LiAgAl2O4 (R-3m)

LiAgAl2O4 was modelled from AgAlO2 (R-3m) by making a 1 + 1 superlattice of Ag and Li (0001) planes.

Structure relaxed by HSE06 in the program VASP. Also run on that structure: RPA@r2SCAN (VASP). Relaxed separately: r2SCAN (VASP) and the machine-learned potential SevenNet-l3i5+D3(BJ).

Computing times, on virtual CPUs of a shared Intel Xeon server
Method | k-points | One run
HSE06 (VASP) | 5×5×5 | 4.4 min on 16 CPUs
r2SCAN (VASP) | 10×10×10 | 4.4 min on 1 CPU
r2SCAN+D3(BJ) (VASP) | 10×10×10 | 7.2 min on 1 CPU
TM (VASP) | 10×10×10 | 38 min on 1 CPU
DD-RSH-CAM (VASP) | 5×5×5 | 4.3 min on 16 CPUs
RPA@r2SCAN (VASP) | n/a | 56 min on 16 CPUs
SevenNet-l3i5+D3(BJ) | n/a | under 1 s on 1 CPU
One run is the wall time to compute the 8-atom cell from scratch, at fixed geometry with those k-points, plus any analysis of its bands, orbitals and charges, which differs between methods. One run of DD-RSH-CAM (VASP) leaves out the run for its permittivity. Semilocal runs correct the energies, forces and stresses of HSE06 (VASP) for a coarse k-mesh, and a single run's time leaves them out. The RPA's time for a cell covers about twenty starts of its program, on the primitive cell and several k-meshes, which count as one run.

A machine-learned potential finds that this structure, once disturbed, distorts and gains at least 99 meV per atom. The RPA's numerical error is about 5 meV per atom in a crystal with a clear gap and 15 in one without, or at times three times that, so it doesn't resolve smaller differences. The HSE06 k-mesh is coarse, which can put its gap about 0.05 eV off. A review of the runs doubts the band gap from DD-RSH-CAM (VASP), as the k-mesh, or the interpolation on it, may be too coarse.

Trigonal, R-3m (No. 166, hexagonal axes), with a = 2.876 Å, c = 34.706 Å
O 6c (0, 0, 0.0504), 6c (0, 0, 0.4394)
Al 6c (0, 0, 0.2547)
Li 3a (0, 0, 0)
Ag 3b (0, 0, 1/2)

Al has 6 O at 1.91 to 1.93 Å.

At 0 K, PBEsol in the program VASP finds it unstable, with imaginary vibration at the zone centre (down to 227i cm⁻¹).

Property | Method and value
Band gap (eV) | HSE06 gives 3.49, r2SCAN gives 2.48
Formation energy (eV/atom) | HSE06 gives −2.360, r2SCAN gives −2.510, RPA@r2SCAN gives −2.515, SevenNet-l3i5+D3(BJ) gives −2.314
Volume per atom (Å³) | HSE06 gives 10.36, r2SCAN gives 10.36, SevenNet-l3i5+D3(BJ) gives 10.40
Harmonic-mean electron mass (m_e) | r2SCAN gives 0.650

In HSE06 the gap is indirect; the valence edge is mainly Ag d and O p. The hybrid DD-RSH-CAM in the program VASP disagrees on the band gap, giving 4.89 eV.